Relaxed structures: NaLi2AsO4

Films of NaLi2AsO4 were cut with (010) or (110) faces. Each has the bulk's composition, and bare surfaces. The in-plane lattice was held at the bulk's, and all atoms relaxed.

The (010) surface of NaLi2AsO4 (Pmn21), 10.4 Å film, relaxed in HSE06:
32
Lattice="5.055 0 0 0 6.9614 0 0 0 21.6438" pbc="T T F"
O 3.074 1.397 6.601
O 3.074 5.565 6.601
Li 4.909 1.637 6.729
Li 4.909 5.325 6.729
O 0.744 0 7.084
Na 2.535 3.481 7.155
As 2.433 0 7.264
O 0.204 3.481 7.516
O 2.743 0 8.943
As 4.96 3.481 9.196
Na 0.014 0 9.383
O 3.288 3.481 9.434
Li 2.482 1.72 9.893
O 0.566 2.107 9.903
O 0.566 4.854 9.903
Li 2.482 5.242 9.893
O 3.093 1.374 11.741
O 3.093 5.588 11.741
Li 5.01 1.761 11.75
Li 5.01 5.2 11.75
O 0.76 0 12.21
Na 2.542 3.481 12.26
As 2.433 0 12.447
O 0.216 3.481 12.701
O 2.731 0 14.128
As 4.961 3.481 14.379
Na 0.008 0 14.488
O 3.272 3.481 14.56
Li 2.382 1.844 14.915
Li 2.382 5.118 14.915
O 0.546 2.084 15.043
O 0.546 4.877 15.043

The (010) surface of NaLi2AsO4 (Pmn21), 10.4 Å film, relaxed in PBEsol:
32
Lattice="5.0521 0 0 0 6.9888 0 0 0 21.6438" pbc="T T F"
O 3.066 1.412 6.611
O 3.066 5.577 6.611
Li 4.909 1.645 6.749
Li 4.909 5.344 6.749
O 0.723 0 7.11
Na 2.53 3.494 7.181
As 2.428 0 7.284
O 0.196 3.494 7.505
O 2.748 0 8.978
As 4.96 3.494 9.204
Na 0.015 0 9.407
O 3.273 3.494 9.456
Li 2.491 1.724 9.891
O 0.579 2.107 9.91
O 0.579 4.882 9.91
Li 2.491 5.265 9.891
O 3.105 1.387 11.734
O 3.105 5.602 11.734
Li 5.017 1.77 11.753
Li 5.017 5.218 11.753
O 0.747 0 12.188
Na 2.541 3.494 12.237
As 2.434 0 12.439
O 0.222 3.494 12.666
O 2.722 0 14.139
As 4.955 3.494 14.36
Na 0.004 0 14.463
O 3.249 3.494 14.533
Li 2.383 1.849 14.895
Li 2.383 5.14 14.895
O 0.539 2.083 15.033
O 0.539 4.906 15.033

The (010) surface of NaLi2AsO4 (Pmn21), 10.4 Å film, relaxed in r2SCAN:
32
Lattice="5.0337 0 0 0 6.9802 0 0 0 21.6438" pbc="T T F"
O 3.047 1.404 6.637
O 3.047 5.576 6.637
Li 4.89 1.644 6.752
Li 4.89 5.336 6.752
O 0.719 0 7.136
Na 2.529 3.49 7.191
As 2.415 0 7.306
O 0.194 3.49 7.518
O 2.737 0 8.988
As 4.944 3.49 9.207
Na 0.022 0 9.43
O 3.267 3.49 9.462
Li 2.484 1.723 9.898
O 0.577 2.111 9.906
O 0.577 4.87 9.906
Li 2.484 5.257 9.898
O 3.094 1.38 11.738
Li 5.001 1.767 11.745
Li 5.001 5.213 11.745
O 3.094 5.601 11.738
O 0.75 0 12.182
Na 2.539 3.49 12.214
As 2.427 0 12.437
O 0.22 3.49 12.656
O 2.711 0 14.126
As 4.932 3.49 14.338
Na 0.012 0 14.453
O 3.236 3.49 14.508
Li 2.374 1.846 14.891
Li 2.374 5.134 14.891
O 0.53 2.086 15.007
O 0.53 4.894 15.007

The (110) surface of NaLi2AsO4 (Pmn21), 8.4 Å film, relaxed in HSE06:
32
Lattice="8.7043 0 0 0 5.055 0 0 0 21.0123" pbc="T T F"
Na 5.194 2.531 6.56
O 5.302 0.252 6.885
Li 3.454 4.909 7.249
O 3.179 3.071 7.267
O 7.914 0.574 7.841
Li 8.16 2.409 7.913
As 6.395 4.982 8.133
O 6.529 3.292 8.269
O 2.368 0.741 8.498
As 2.487 2.421 8.646
O 0.933 3.047 8.863
Li 0.664 4.978 8.972
O 5.787 0.536 9.588
Li 5.47 2.471 9.789
O 3.452 2.749 10.005
Na 3.679 0.023 10.278
Na 8.45 2.551 10.735
O 8.677 0.221 11.007
Li 6.659 4.999 11.224
O 6.342 3.064 11.424
Li 2.761 2.451 12.04
O 2.491 0.52 12.149
As 0.937 4.949 12.366
O 1.056 3.269 12.514
O 5.6 0.765 12.743
As 5.734 2.455 12.879
Li 3.969 4.936 13.099
O 4.215 3.101 13.171
O 0.245 0.543 13.746
Li 8.675 2.381 13.764
O 6.827 2.779 14.127
Na 6.935 0.003 14.452

The (110) surface of NaLi2AsO4 (Pmn21), 8.4 Å film, relaxed in PBEsol:
32
Lattice="8.7181 0 0 0 5.0521 0 0 0 21.0123" pbc="T T F"
Na 5.224 2.528 6.572
O 5.32 0.24 6.864
O 3.204 3.063 7.266
Li 3.471 4.909 7.256
O 7.953 0.574 7.828
Li 8.197 2.416 7.891
As 6.419 4.982 8.132
O 6.558 3.275 8.283
O 2.38 0.722 8.517
As 2.504 2.418 8.661
O 0.937 3.052 8.873
Li 0.668 4.982 9.004
O 5.801 0.551 9.594
Li 5.477 2.48 9.784
O 3.476 2.749 10.035
Na 3.703 0.022 10.292
Na 8.445 2.548 10.72
O 8.672 0.223 10.977
Li 6.671 5.006 11.228
O 6.347 3.077 11.418
Li 2.762 2.456 12.008
O 2.493 0.526 12.139
As 0.926 4.944 12.351
O 1.05 3.248 12.496
O 5.59 0.749 12.729
As 5.729 2.456 12.881
Li 3.951 4.942 13.121
O 4.195 3.1 13.184
O 0.226 0.537 13.746
Li 8.678 2.383 13.756
O 6.829 2.767 14.148
Na 6.924 0.002 14.44

The (110) surface of NaLi2AsO4 (Pmn21), 8.4 Å film, relaxed in r2SCAN:
32
Lattice="8.7009 0 0 0 5.0337 0 0 0 21.0123" pbc="T T F"
Na 5.223 2.53 6.567
O 5.318 0.24 6.878
O 3.21 3.044 7.289
Li 3.465 4.891 7.258
O 7.936 0.571 7.838
Li 8.189 2.409 7.89
As 6.411 4.963 8.138
O 6.549 3.268 8.289
O 2.386 0.719 8.532
As 2.506 2.405 8.673
O 0.948 3.035 8.876
Li 0.671 4.963 9.009
O 5.794 0.548 9.59
Li 5.469 2.471 9.787
O 3.469 2.737 10.041
Na 3.709 0.026 10.308
Na 8.415 2.543 10.705
O 8.655 0.221 10.972
Li 6.655 4.988 11.225
O 6.33 3.065 11.422
Li 2.752 2.447 12.004
O 2.476 0.518 12.136
As 0.917 4.922 12.339
O 1.037 3.236 12.48
O 5.575 0.751 12.723
As 5.714 2.447 12.874
Li 3.935 4.926 13.122
O 4.188 3.088 13.174
O 0.213 0.527 13.723
Li 8.66 2.374 13.754
O 6.807 2.757 14.134
Na 6.902 0.013 14.446
